Relaxed structures: FeSi

The amount of Co in FeSi was varied, by putting it in place of one Fe atom in cells of 32, 16 and 8 atoms. In each cell the atoms and the lattice relaxed.

Co substituting for Fe in FeSi (P213), 12.5% Co, spin-polarized, relaxed in r2SCAN (VASP):
{"group": "R3", "cell": {"a": 6.27, "c": 15.329}, "sites": [["Co", "3a", 0, 0, 0.4291], ["Fe", "3a", 0, 0, 0.9291], ["Fe", "9b", 0.0165, 0.2551, 0.6897], ["Fe", "9b", 0.0206, 0.2559, 0.1897], ["Si", "3a", 0, 0, 0.0747], ["Si", "3a", 0, 0, 0.5755], ["Si", "9b", 0.1027, 0.7119, 0.9751], ["Si", "9b", 0.1052, 0.7109, 0.476]]}

Co substituting for Fe in FeSi (P213), 25% Co, spin-polarized, relaxed in r2SCAN (VASP):
{"group": "R3", "cell": {"a": 6.251, "c": 7.658}, "sites": [["Co", "3a", 0, 0, 0.6411], ["Fe", "9b", 0.0189, 0.7604, 0.12], ["Si", "3a", 0, 0, 0.3462], ["Si", "9b", 0.1032, 0.3932, 0.5509]]}
